Crystal record: Cu2AuSn (P4/mmm)

Cu2AuSn was modelled from Cu2InSn (C2/m; itself made from In by substitution) by replacing In by Au.

Method
The geometry is from r2SCAN (VASP, 500 eV cutoff) under symmetry constraints. Values from PBEsol (GPAW) and the machine-learned potential PET-OMat-S follow a separate relaxation.

Computing times, on virtual CPUs of a shared Intel Xeon server
Method | k-points | One run
r2SCAN (VASP) | 8×8×13 | not given
r2SCAN (GPAW) | 8×8×13 | 2 min on 6 CPUs
PBEsol (GPAW) | 8×8×13 | 2.3 min on 2 CPUs
LAK (VASP) | 8×8×13 | not given
PET-OMat-S | n/a | under 1 s on 1 CPU
One run is the wall time to compute the 4-atom cell from scratch, at fixed geometry with those k-points, plus any analysis of its bands, orbitals and charges, which differs between methods.

The cell's proportions changed by 72% as it relaxed. A machine-learned potential finds that this structure, once disturbed, distorts and gains at least 22 meV per atom. The Fermi velocity is from interpolated bands, which at times puts it 10 to 20% too low. The density of states is a broadened average over interpolated bands, and can be 20% or more from the value at the Fermi level itself.

Structure
The crystal is tetragonal (P4/mmm). Its primitive cell in fractional coordinates:
a, b, c = 4.079, 4.079, 3.777 Å; α, β, γ = 90°, 90°, 90°
Cu 0.5 0 0
Cu 0 0.5 0
Au 0.5 0.5 0.5
Sn 0 0 0.5

Properties
Formation energy (eV/atom): r2SCAN gives 0.037, PBEsol gives −0.029, PET-OMat-S gives −0.008
Volume per atom (Å³): r2SCAN gives 15.71, PBEsol gives 15.49, PET-OMat-S gives 16.16
Bulk modulus (GPa): PET-OMat-S gives 104
Density of states at E_F (states/eV per atom): r2SCAN gives 0.28, PBEsol gives 0.30
Highest phonon at Γ (cm⁻¹): PET-OMat-S gives 169
Mean Fermi velocity (10⁵ m/s): r2SCAN gives 11.2, PBEsol gives 10.6

It has no band gap in r2SCAN.

Stability
At 0 K, local-orbital PBEsol in the program SIESTA finds no imaginary vibration at the zone centre, though PET-OMat-S finds it unstable, with imaginary vibration in a supercell of 32 atoms (down to 36i cm⁻¹). In r2SCAN it is unstable against its elements.